Relaxed structures: Mg2AgInS4

In Mg2AgInS4, one Mg atom in 10 was replaced by Ga, Sb or Bi. All runs used one cell of 40 atoms, in which the atoms and the lattice relaxed.

Mg2AgInS4 (I-42m), relaxed in PBEsol:
{"group": "I-42m", "cell": {"a": 5.76, "c": 11.17}, "sites": [["Ag", "2a", 0, 0, 0], ["In", "2b", 0, 0, 0.5], ["Mg", "4d", 0, 0.5, 0.25], ["S", "8i", 0.2461, 0.2461, 0.3714]]}

Mg2AgInS4 (I-42m), relaxed in r2SCAN+rVV10:
{"group": "I-42m", "cell": {"a": 5.777, "c": 11.185}, "sites": [["Ag", "2a", 0, 0, 0], ["In", "2b", 0, 0, 0.5], ["Mg", "4d", 0, 0.5, 0.25], ["S", "8i", 0.2435, 0.2435, 0.3699]]}

Ga substituting for Mg in Mg2AgInS4 (I-42m), 1 in 10, spin-polarized, relaxed in r2SCAN:
{"group": "I-4", "cell": {"a": 12.95, "c": 11.301}, "sites": [["Ag", "2c", 0, 0.5, 0.25], ["Ag", "8g", 0.1004, 0.8003, 0.7509], ["Ga", "2b", 0, 0, 0.5], ["In", "2d", 0, 0.5, 0.75], ["In", "8g", 0.1005, 0.7991, 0.248], ["Mg", "2a", 0, 0, 0], ["Mg", "8g", 0.0996, 0.2992, 0.5015], ["Mg", "8g", 0.0997, 0.3006, 0.9998], ["S", "8g", 0.0452, 0.1492, 0.38], ["S", "8g", 0.0488, 0.6463, 0.6207], ["S", "8g", 0.0521, 0.6529, 0.1184], ["S", "8g", 0.0541, 0.1488, 0.8806], ["S", "8g", 0.245, 0.7512, 0.3802]]}

Ga substituting for Mg in Mg2AgInS4 (I-42m), 1 in 10, spin-polarized, relaxed in PBEsol:
{"group": "I-4", "cell": {"a": 12.857, "c": 11.242}, "sites": [["Ag", "2c", 0, 0.5, 0.25], ["Ag", "8g", 0.1005, 0.8006, 0.7498], ["Ga", "2b", 0, 0, 0.5], ["In", "2d", 0, 0.5, 0.75], ["In", "8g", 0.1009, 0.7994, 0.2478], ["Mg", "2a", 0, 0, 0], ["Mg", "8g", 0.0992, 0.3008, 0.0001], ["Mg", "8g", 0.0998, 0.2984, 0.5016], ["S", "8g", 0.0462, 0.1465, 0.3797], ["S", "8g", 0.0494, 0.6482, 0.622], ["S", "8g", 0.0517, 0.1497, 0.8791], ["S", "8g", 0.0521, 0.6507, 0.1202], ["S", "8g", 0.2473, 0.75, 0.3784]]}

Ga substituting for Mg in Mg2AgInS4 (I-42m), 1 in 10, spin-polarized, relaxed in r2SCAN+rVV10:
{"group": "I-4", "cell": {"a": 12.899, "c": 11.254}, "sites": [["Ag", "2c", 0, 0.5, 0.25], ["Ag", "8g", 0.1005, 0.8004, 0.7507], ["Ga", "2b", 0, 0, 0.5], ["In", "2d", 0, 0.5, 0.75], ["In", "8g", 0.1005, 0.7991, 0.248], ["Mg", "2a", 0, 0, 0], ["Mg", "8g", 0.0996, 0.299, 0.5015], ["Mg", "8g", 0.0996, 0.3006, 0.9998], ["S", "8g", 0.0453, 0.1487, 0.3802], ["S", "8g", 0.049, 0.6467, 0.6208], ["S", "8g", 0.0521, 0.6524, 0.1184], ["S", "8g", 0.0537, 0.1489, 0.8805], ["S", "8g", 0.2454, 0.751, 0.3802]]}

Sb substituting for Mg in Mg2AgInS4 (I-42m), 1 in 10, spin-polarized, relaxed in r2SCAN:
{"group": "I-4", "cell": {"a": 12.972, "c": 11.456}, "sites": [["Ag", "2c", 0, 0.5, 0.25], ["Ag", "8g", 0.0993, 0.7924, 0.7641], ["In", "2d", 0, 0.5, 0.75], ["In", "8g", 0.1017, 0.7952, 0.2413], ["Mg", "2a", 0, 0, 0], ["Mg", "8g", 0.0969, 0.2986, 0.501], ["Mg", "8g", 0.1011, 0.3023, 0.9999], ["S", "8g", 0.0491, 0.6474, 0.6229], ["S", "8g", 0.0516, 0.6494, 0.1144], ["S", "8g", 0.053, 0.1612, 0.359], ["S", "8g", 0.0565, 0.1494, 0.884], ["S", "8g", 0.2402, 0.7547, 0.3831], ["Sb", "2b", 0, 0, 0.5]]}

Sb substituting for Mg in Mg2AgInS4 (I-42m), 1 in 10, spin-polarized, relaxed in PBEsol:
{"group": "I-4", "cell": {"a": 12.881, "c": 11.387}, "sites": [["Ag", "2c", 0, 0.5, 0.25], ["Ag", "8g", 0.0996, 0.7929, 0.7629], ["In", "2d", 0, 0.5, 0.75], ["In", "8g", 0.102, 0.7956, 0.2412], ["Mg", "2a", 0, 0, 0], ["Mg", "8g", 0.097, 0.298, 0.5017], ["Mg", "8g", 0.1003, 0.3026, 0.0001], ["S", "8g", 0.0499, 0.6495, 0.6243], ["S", "8g", 0.0518, 0.6471, 0.1163], ["S", "8g", 0.0539, 0.1588, 0.3593], ["S", "8g", 0.0539, 0.1503, 0.8824], ["S", "8g", 0.2425, 0.7532, 0.3813], ["Sb", "2b", 0, 0, 0.5]]}

Sb substituting for Mg in Mg2AgInS4 (I-42m), 1 in 10, spin-polarized, relaxed in r2SCAN+rVV10:
{"group": "I-4", "cell": {"a": 12.915, "c": 11.413}, "sites": [["Ag", "2c", 0, 0.5, 0.25], ["Ag", "8g", 0.0994, 0.7916, 0.7653], ["In", "2d", 0, 0.5, 0.75], ["In", "8g", 0.1016, 0.7953, 0.241], ["Mg", "2a", 0, 0, 0], ["Mg", "8g", 0.0965, 0.2979, 0.5008], ["Mg", "8g", 0.101, 0.3025, 0], ["S", "8g", 0.0492, 0.6479, 0.6231], ["S", "8g", 0.0518, 0.6488, 0.1143], ["S", "8g", 0.0539, 0.1607, 0.358], ["S", "8g", 0.0562, 0.1496, 0.8842], ["S", "8g", 0.2399, 0.7548, 0.3834], ["Sb", "2b", 0, 0, 0.5]]}

Bi substituting for Mg in Mg2AgInS4 (I-42m), 1 in 10, spin-polarized, relaxed in r2SCAN:
{"group": "I-4", "cell": {"a": 12.991, "c": 11.453}, "sites": [["Ag", "2c", 0, 0.5, 0.25], ["Ag", "8g", 0.0988, 0.792, 0.7651], ["Bi", "2b", 0, 0, 0.5], ["In", "2d", 0, 0.5, 0.75], ["In", "8g", 0.1016, 0.7943, 0.2409], ["Mg", "2a", 0, 0, 0], ["Mg", "8g", 0.0968, 0.2996, 0.5014], ["Mg", "8g", 0.1017, 0.302, 0.9995], ["S", "8g", 0.0493, 0.6475, 0.6233], ["S", "8g", 0.0508, 0.6491, 0.1137], ["S", "8g", 0.054, 0.164, 0.3574], ["S", "8g", 0.057, 0.1491, 0.8839], ["S", "8g", 0.24, 0.755, 0.3832]]}

Bi substituting for Mg in Mg2AgInS4 (I-42m), 1 in 10, spin-polarized, relaxed in PBEsol:
{"group": "I-4", "cell": {"a": 12.902, "c": 11.384}, "sites": [["Ag", "2c", 0, 0.5, 0.25], ["Ag", "8g", 0.099, 0.7925, 0.7639], ["Bi", "2b", 0, 0, 0.5], ["In", "2d", 0, 0.5, 0.75], ["In", "8g", 0.102, 0.7948, 0.2409], ["Mg", "2a", 0, 0, 0], ["Mg", "8g", 0.0969, 0.2993, 0.502], ["Mg", "8g", 0.101, 0.3022, 0.9998], ["S", "8g", 0.0502, 0.6496, 0.6245], ["S", "8g", 0.0508, 0.647, 0.1159], ["S", "8g", 0.0545, 0.15, 0.8823], ["S", "8g", 0.0551, 0.1618, 0.3576], ["S", "8g", 0.2426, 0.7536, 0.3814]]}

Bi substituting for Mg in Mg2AgInS4 (I-42m), 1 in 10, spin-polarized, relaxed in r2SCAN+rVV10:
{"group": "I-4", "cell": {"a": 12.936, "c": 11.408}, "sites": [["Ag", "2c", 0, 0.5, 0.25], ["Ag", "8g", 0.0989, 0.7914, 0.7665], ["Bi", "2b", 0, 0, 0.5], ["In", "2d", 0, 0.5, 0.75], ["In", "8g", 0.1015, 0.7942, 0.2406], ["Mg", "2a", 0, 0, 0], ["Mg", "8g", 0.0964, 0.299, 0.5012], ["Mg", "8g", 0.1016, 0.3022, 0.9996], ["S", "8g", 0.0495, 0.648, 0.6235], ["S", "8g", 0.0509, 0.6485, 0.1136], ["S", "8g", 0.0548, 0.1636, 0.3564], ["S", "8g", 0.0568, 0.1492, 0.8841], ["S", "8g", 0.2398, 0.7552, 0.3835]]}
